Relaxed structures: Ba4Si2SeS7

In Ba4Si2SeS7, every Si atom was replaced by Ge or Sn. Each began in the structure of Ba4Si2SeS7, and the atoms and the lattice relaxed within its symmetry.

Ba4Si2SeS7 (P1), relaxed in GAM (VASP):
14
Lattice="6.8304 0.0206 0.0775 0.0211 6.9389 0.0043 -2.8478 -0.0037 8.5802" pbc="T T T"
Ba 1.353 1.748 0.341
S 2.328 5.204 0.285
Si 4.792 1.79 1.878
S 5.978 3.447 2.387
Se -0.745 6.911 2.37
S 3.004 1.798 3.019
Ba 3.643 5.169 3.776
Ba 0.334 1.789 4.94
S 0.977 5.185 5.626
S -1.989 3.531 6.265
S -1.976 6.889 6.264
Si -0.811 5.212 6.775
Ba 2.647 5.182 8.273
S 1.682 1.755 8.359

Ba4Ge2SeS7 (P1), relaxed in PBEsol (our DFT code):
14
Lattice="6.6826 0.0286 -0.0117 0.0291 6.7793 0.0143 -2.8967 0.0056 8.3672" pbc="T T T"
Ba 1.292 1.717 0.345
S 2.313 5.08 0.428
Ge 4.684 1.725 1.779
S -0.758 3.448 2.292
Se -0.616 6.657 2.375
S 2.839 1.73 3.011
Ba 3.503 5.092 3.54
Ba 0.283 1.765 4.865
S 0.955 5.074 5.346
S 4.528 0.101 6.047
S 4.535 3.392 6.061
Ge -0.885 5.105 6.587
S 1.51 1.706 7.929
Ba 2.523 5.103 7.984

Ba4Ge2SeS7 (P1), relaxed in GAM (VASP):
14
Lattice="7.0048 0.0114 0.0836 0.0121 7.0495 -0.0009 -2.9147 -0.006 8.4944" pbc="T T T"
Ba 1.387 1.799 0.379
S 2.489 5.269 0.432
Ge 4.87 1.794 1.829
S 6.136 3.526 2.333
Se -0.764 6.992 2.327
S 3.02 1.838 3.065
Ba 3.749 5.225 3.717
Ba 0.325 1.837 4.907
S 1.056 5.242 5.493
S -2.06 3.557 6.223
S -2.032 7.035 6.23
Ge -0.788 5.293 6.743
S 1.623 1.758 8.128
Ba 2.712 5.258 8.148

Ba4Sn2SeS7 (P1), relaxed in PBEsol (our DFT code):
14
Lattice="7.0972 0.046 0.1139 0.0432 7.0323 0.0217 -2.9159 0.0051 8.1825" pbc="T T T"
Ba 1.4 1.945 0.447
S 2.766 4.973 0.715
Sn 4.885 1.771 1.733
S 6.216 3.699 2.211
Se -0.521 6.955 2.281
S 2.96 1.61 3.138
Ba 3.933 5.471 3.639
Ba 0.26 2 4.706
S 1.241 5.119 5.168
S -2.073 0.187 6.071
S 4.892 3.615 6.108
Sn -0.67 5.326 6.588
S 1.457 1.455 7.594
Ba 2.826 5.458 7.829

Ba4Sn2SeS7 (P1), relaxed in GAM (VASP):
14
Lattice="7.3236 0.0582 0.1583 0.0544 7.3701 0.029 -2.9592 0.0089 8.344" pbc="T T T"
Ba 1.436 2.075 0.436
S 2.881 5.199 0.7
Sn 5.013 1.861 1.789
S 6.318 3.81 2.254
Se -0.59 7.365 2.323
S 3.049 1.64 3.141
Ba 4.052 5.773 3.739
Ba 0.33 2.153 4.816
S 1.344 5.308 5.378
S -1.983 0.128 6.242
S 5.173 3.892 6.292
Sn -0.608 5.575 6.746
S 1.533 1.52 7.82
Ba 2.984 5.762 8.044

Ba4Ge2SeS7 (P1), held on the lattice of Ba4Si2SeS7, relaxed in r2SCAN (our DFT code):
14
Lattice="6.6801 0.0245 -0.0139 0.0248 6.8442 0.0105 -2.8991 0.0028 8.504" pbc="T T T"
Ba 1.28 1.73 0.326
S 2.283 5.13 0.382
Ge 4.691 1.745 1.818
S -0.757 3.463 2.341
Se -0.635 6.74 2.413
S 2.838 1.749 3.018
Ba 3.47 5.133 3.578
Ba 0.308 1.767 4.958
S 0.949 5.126 5.472
S 4.525 0.075 6.138
S 4.535 3.43 6.144
Ge -0.902 5.149 6.678
S 1.529 1.724 8.105
Ba 2.526 5.139 8.135

Ba4Ge2SeS7 (P1), held on the lattice of Ba4Si2SeS7, relaxed in PBEsol (our DFT code):
14
Lattice="6.5579 0.0302 -0.0306 0.0305 6.7171 0.0135 -2.8676 0.004 8.3903" pbc="T T T"
Ba 1.257 1.698 0.322
S 2.232 5.037 0.401
Ge 4.617 1.71 1.791
S -0.713 3.43 2.323
Se -0.572 6.578 2.408
S 2.766 1.714 2.997
Ba 3.399 5.048 3.509
Ba 0.294 1.743 4.899
S 0.935 5.033 5.364
S 4.386 0.119 6.017
S 4.398 3.344 6.032
Ge -0.912 5.059 6.577
S 1.494 1.69 7.958
Ba 2.463 5.057 8.012

Ba4Ge2SeS7 (P1), held on the lattice of Ba4Si2SeS7, relaxed in GAM (VASP):
14
Lattice="6.8304 0.0194 0.0787 0.0199 6.938 0.0038 -2.8463 -0.0038 8.5832" pbc="T T T"
Ba 1.348 1.769 0.36
S 2.367 5.189 0.404
Ge 4.783 1.767 1.863
S 6.022 3.503 2.378
Se -0.682 6.853 2.381
S 2.929 1.788 3.076
Ba 3.636 5.171 3.75
Ba 0.34 1.798 4.965
S 1.051 5.181 5.573
S -2.046 0.018 6.272
S -2.049 3.478 6.264
Ge -0.798 5.214 6.797
S 1.645 1.733 8.243
Ba 2.653 5.194 8.257
